Fe4Pt3Pd (Pmmm)

The starting structure is a calculated one from the Alexandria database (agm005919507).

Method
Our DFT code relaxed the cell in r2SCAN, with our DFT code's soft PAW datasets, plane waves to 500 eV, Gaussian smearing of 0.1 eV. A copy was also relaxed with the hybrid HSE06 (our DFT code), PBEsol (our DFT code) and the machine-learned potential MACE-MPA-0.

Computing times, on virtual CPUs of a shared AMD EPYC server
Method | k-points | One run
r2SCAN (our DFT code) | 10×9×5 | 2.5 min on 1 CPU
PBEsol (our DFT code) | 10×9×5 | 84 s on 1 CPU
v2-sregTM (VASP) | 10×9×5 | not given
r2SCAN+rVV10 (VASP) | 10×9×5 | not given
r2SCAN+SOC (VASP) | 10×9×5 | not given
HSE06 (our DFT code) | 8×7×4 | 90 s on 8 CPUs
MACE-MPA-0 | n/a | under 1 s on 1 CPU
PBEsol+DMFT (w2dynamics) | 10×10×4 | not given
One run is the wall time to compute the 8-atom cell from scratch, at fixed geometry with those k-points, plus any analysis of its bands, orbitals and charges, which differs between methods. DMFT's k-points and times are for primitive cells, which can have fewer atoms, and one run covers its bands and all the iterations of its loop.

r2SCAN tends to overstate a metal's moments. HSE06 tends to make a metal's bands too wide and its moments too large, so a GGA is often nearer to measurement. The density of states is a broadened average over interpolated bands, and can be 20% or more from the value at the Fermi level itself. Bulk Fe4Pt3Pd was computed with parallel spins. At its relaxed geometry under PBEsol, the lower of two antiparallel starts ends within 15 meV per magnetic atom, so the true order is left open.

Properties
Property | r2SCAN | HSE06 | PBEsol | MACE-MPA-0
Formation energy (eV/atom) | −0.290 | −0.524 | −0.160 | −0.190
Spin moment per atom (μB) | 1.77 | 1.87 | 1.62 | n/a
Volume per atom (Å³) | 13.85 | 14.24 | 13.37 | 14.07
Bulk modulus (GPa) | 207 | 187 | 223 | 196
Density of states at E_F (states/eV per atom) | 0.61 | 0.24 | 0.66 | n/a
Shear modulus (GPa) | 85 | 77 | 105 | 83
Debye temperature from elasticity (K) | 345 | 330 | 381 | 342
Highest phonon at Γ (cm⁻¹) | n/a | n/a | 244 | 201

It has no band gap in r2SCAN, and the states at the Fermi level are mainly Fe d. It has none in HSE06 either. Dynamical mean-field theory (PBEsol+DMFT in w2dynamics; U = 6.6 eV and J = 0.82 eV on Fe d; U = 5.1 eV and J = 0.7 eV on Pd d) describes the paramagnet at 600 K. Such results depend on U and J. The paramagnet is a bad metal, in which d electrons of Fe scatter too strongly to form quasiparticles, so it has no mass enhancement. It has unscreened d moments of up to 2.7 μB.

Stability
At 0 K, PBEsol finds no imaginary vibration at the zone centre.

Structure
The crystal is orthorhombic (Pmmm). Its primitive cell in POSCAR format:
Fe4Pt3Pd
1.0
3.7188 0 0
0 3.8602 0
0 0 7.7169
Fe Pd Pt
4 1 3
Direct
0 0 0
0 0 0.5
0 0.5 0.2507
0 0.5 0.7493
0.5 0.5 0
0.5 0.5 0.5
0.5 0 0.2482
0.5 0 0.7518